Computed properties of V2Ag3Zn (P4/mmm)

V2Ag3Zn was modelled from V2Pt3Zn (P4/mmm) by replacing Pt by Ag.

We optimised the atoms and lattice with plane-wave r2SCAN in our DFT code, keeping the symmetry. For comparison we relaxed it with PBEsol (our DFT code).

Computing times, on virtual CPUs of a shared AMD EPYC server
Method | k-points | One run
r2SCAN (our DFT code) | 14×14×4 | 71 s on 1 CPU
PBEsol (our DFT code) | 14×14×4 | 34 s on 1 CPU
v2-sregTM (VASP) | 14×14×4 | not given
r2SCAN+rVV10 (our DFT code) | 14×14×4 | 41 s on 1 CPU
HSE06 (our DFT code) | 11×11×3 | 48 s on 4 CPUs
One run is the wall time to compute the 6-atom cell from scratch, at fixed geometry with those k-points, plus any analysis of its bands, orbitals and charges, which differs between methods.

The properties listed below are for a state without spin. A further run found that under PBEsol a magnetic state lies lower, so the missing moment comes from the set-up and isn't that functional's prediction. Bulk V2Ag3Zn was computed without spin, since parallel spins gain little or nothing in it. At its relaxed geometry under PBEsol, an antiparallel start keeps its moments and ends about 20 meV per magnetic atom lower, so the moment, gap and stability given are not the ground state's. The plasma energy is the unscreened one, from the bands' slopes on the Fermi surface, which was sampled on a fine grid of its own, and not on the k-mesh. It is not the plasmon's energy, which is shifted by transitions between bands. Among metals that have been measured, Drude fits to optical data mostly come within 10% of such values for simple and noble metals. They are up to about 40% lower for transition metals and their compounds, and lower still for strongly correlated ones. The mean over directions is a root mean square, and can be far from the value in any one direction: here the values in the basal plane and along c differ by a factor of up to 1.8. The product ρλ of resistivity and mean free path follows from the Fermi surface alone, which was sampled on a fine grid of its own, and not on the k-mesh. It assumes one mean free path λ for all electrons, and gives neither ρ nor λ by itself. The smaller it is, the less resistivity a thin film's or wire's surfaces add. As a guide to real films it is rough: among metals that have been measured, fits to resistivity against thickness match it for some, and are larger for most, at times tenfold. The mean over directions is a harmonic one, and can be far from the value in any one direction: here the values in the basal plane and along c differ by a factor of up to 2.9.

The crystal is tetragonal, P4/mmm (No. 123), with a = 2.727 Å, c = 12.328 Å. Its sites are V 2g (0, 0, 0.1680); Zn 1b (0, 0, 1/2); Ag 1c (1/2, 1/2, 0), 2h (1/2, 1/2, 0.3367).

At 0 K, PBEsol finds an imaginary vibration in a supercell of 300 atoms, which may only come from too few k-points, though PBEsol in the program VASP finds no imaginary vibration at the zone centre. In r2SCAN it is unstable against its elements, as long as it has no moment.

Method | Formation energy (eV/atom) | Volume per atom (Å³) | Drude plasma energy (mean over directions), in eV | Resistivity times mean free path, ρλ (mean over directions), in 10⁻¹⁶ Ω m²
r2SCAN | 0.324 | 15.28 | 5.12 | 8.12
PBEsol | 0.267 | 14.89 | 5.28 | 7.20

It has no band gap in r2SCAN, and the states at the Fermi level are mainly V d. It has none in HSE06 either.